Relaxed structures: TaCo3

In TaCo3, one Ta atom in 8 was replaced by Sr, Pt or Au. All runs used one cell of 32 atoms, in which the atoms and the lattice relaxed.

Sr substituting for Ta in TaCo3 (Pm-3m), 1 in 8, relaxed in r2SCAN:
{"group": "Pm-3m", "cell": {"a": 7.261}, "sites": [["Co", "12i", 0, 0.2601, 0.2601], ["Co", "12j", 0.2515, 0.2515, 0.5], ["Sr", "1a", 0, 0, 0], ["Ta", "1b", 0.5, 0.5, 0.5], ["Ta", "3c", 0, 0.5, 0.5], ["Ta", "3d", 0, 0, 0.5]]}

Sr substituting for Ta in TaCo3 (Pm-3m), 1 in 8, relaxed in PBEsol:
{"group": "Pm-3m", "cell": {"a": 7.234}, "sites": [["Co", "12i", 0, 0.2598, 0.2598], ["Co", "12j", 0.2512, 0.2512, 0.5], ["Sr", "1a", 0, 0, 0], ["Ta", "1b", 0.5, 0.5, 0.5], ["Ta", "3c", 0, 0.5, 0.5], ["Ta", "3d", 0, 0, 0.5]]}

Sr substituting for Ta in TaCo3 (Pm-3m), 1 in 8, relaxed in r2SCAN+rVV10:
{"group": "Pm-3m", "cell": {"a": 7.238}, "sites": [["Co", "12i", 0, 0.2597, 0.2597], ["Co", "12j", 0.2514, 0.2514, 0.5], ["Sr", "1a", 0, 0, 0], ["Ta", "1b", 0.5, 0.5, 0.5], ["Ta", "3c", 0, 0.5, 0.5], ["Ta", "3d", 0, 0, 0.5]]}

Pt substituting for Ta in TaCo3 (Pm-3m), 1 in 8, spin-polarized, relaxed in r2SCAN:
{"group": "Pm-3m", "cell": {"a": 7.245}, "sites": [["Co", "12i", 0, 0.247, 0.247], ["Co", "12j", 0.2489, 0.2489, 0.5], ["Pt", "1a", 0, 0, 0], ["Ta", "1b", 0.5, 0.5, 0.5], ["Ta", "3c", 0, 0.5, 0.5], ["Ta", "3d", 0, 0, 0.5]]}

Pt substituting for Ta in TaCo3 (Pm-3m), 1 in 8, spin-polarized, relaxed in r2SCAN+rVV10:
{"group": "Pm-3m", "cell": {"a": 7.223}, "sites": [["Co", "12i", 0, 0.247, 0.247], ["Co", "12j", 0.2489, 0.2489, 0.5], ["Pt", "1a", 0, 0, 0], ["Ta", "1b", 0.5, 0.5, 0.5], ["Ta", "3c", 0, 0.5, 0.5], ["Ta", "3d", 0, 0, 0.5]]}

Au substituting for Ta in TaCo3 (Pm-3m), 1 in 8, spin-polarized, relaxed in r2SCAN:
{"group": "Pm-3m", "cell": {"a": 7.255}, "sites": [["Au", "1a", 0, 0, 0], ["Co", "12i", 0, 0.2489, 0.2489], ["Co", "12j", 0.2493, 0.2493, 0.5], ["Ta", "1b", 0.5, 0.5, 0.5], ["Ta", "3c", 0, 0.5, 0.5], ["Ta", "3d", 0, 0, 0.5]]}

Au substituting for Ta in TaCo3 (Pm-3m), 1 in 8, spin-polarized, relaxed in PBEsol:
{"group": "Pm-3m", "cell": {"a": 7.21}, "sites": [["Au", "1a", 0, 0, 0], ["Co", "12i", 0, 0.2499, 0.2499], ["Co", "12j", 0.2498, 0.2498, 0.5], ["Ta", "1b", 0.5, 0.5, 0.5], ["Ta", "3c", 0, 0.5, 0.5], ["Ta", "3d", 0, 0, 0.5]]}

Au substituting for Ta in TaCo3 (Pm-3m), 1 in 8, spin-polarized, relaxed in r2SCAN+rVV10:
{"group": "Pm-3m", "cell": {"a": 7.232}, "sites": [["Au", "1a", 0, 0, 0], ["Co", "12i", 0, 0.2489, 0.2489], ["Co", "12j", 0.2493, 0.2493, 0.5], ["Ta", "1b", 0.5, 0.5, 0.5], ["Ta", "3c", 0, 0.5, 0.5], ["Ta", "3d", 0, 0, 0.5]]}
